Relaxed structures: Ba2NiMoO6

One point defect at a time was put into Ba2NiMoO6: O vacancy; Ba vacancy. The perfect cell has 30 atoms. Its lattice was held, and the atoms relaxed.

A neutral O vacancy in Ba2NiMoO6 (Fm-3m), 30-atom cell, spin-polarized, relaxed in PBE (VASP):
29
Lattice="-4.0526 0 4.0526 -4.0526 0 -4.0526 0 -12.1576 4.0526" pbc="T T T"
O -4.053 -4.099 -2.113
Mo -4.053 -7.904 -0.006
O -4.053 -6.077 -0.006
O -6.159 -4.091 -0.006
O -1.947 -4.091 -0.006
Ni -4.053 -3.958 -0.006
O -4.053 -1.893 -0.006
O -4.053 -8.351 1.826
Ba -6.08 -10.146 2.021
Ba -2.027 -10.146 2.021
Ba -6.08 -6.008 2.021
Ba -2.027 -6.008 2.021
Ba -6.08 -1.987 2.021
Ba -2.027 -1.987 2.021
O -4.053 -12.101 2.084
O -4.053 -4.099 2.102
O -6.017 -12.091 4.047
Mo -4.053 -12.101 4.047
O -2.089 -12.091 4.047
O -4.053 -10.18 4.047
O -6.217 -8.195 4.047
O -1.889 -8.195 4.047
Ni -4.053 -8.128 4.047
O -4.053 -6.083 4.047
Mo -4.053 -4.064 4.047
O -4.053 -2.187 4.047
O -4.053 -12.101 6.01
O -4.053 -8.351 6.268
Ni -4.053 -12.155 8.099

A neutral Ba vacancy in Ba2NiMoO6 (Fm-3m), 30-atom cell, spin-polarized, relaxed in PBE (VASP):
{"group": "I-4m2", "cell": {"a": 5.731, "c": 24.315}, "sites": [["Ba", "2d", 0, 0.5, 0.75], ["Ba", "4f", 0, 0.5, 0.0879], ["Ba", "4f", 0, 0.5, 0.5837], ["Mo", "2a", 0, 0, 0], ["Mo", "4e", 0, 0, 0.3241], ["Ni", "2b", 0, 0, 0.5], ["Ni", "4e", 0, 0, 0.1655], ["O", "4e", 0, 0, 0.0799], ["O", "4e", 0, 0, 0.2502], ["O", "4e", 0, 0, 0.4249], ["O", "8g", 0.2394, 0.2394, 0], ["O", "16j", 0.2303, 0.2385, 0.664]]}
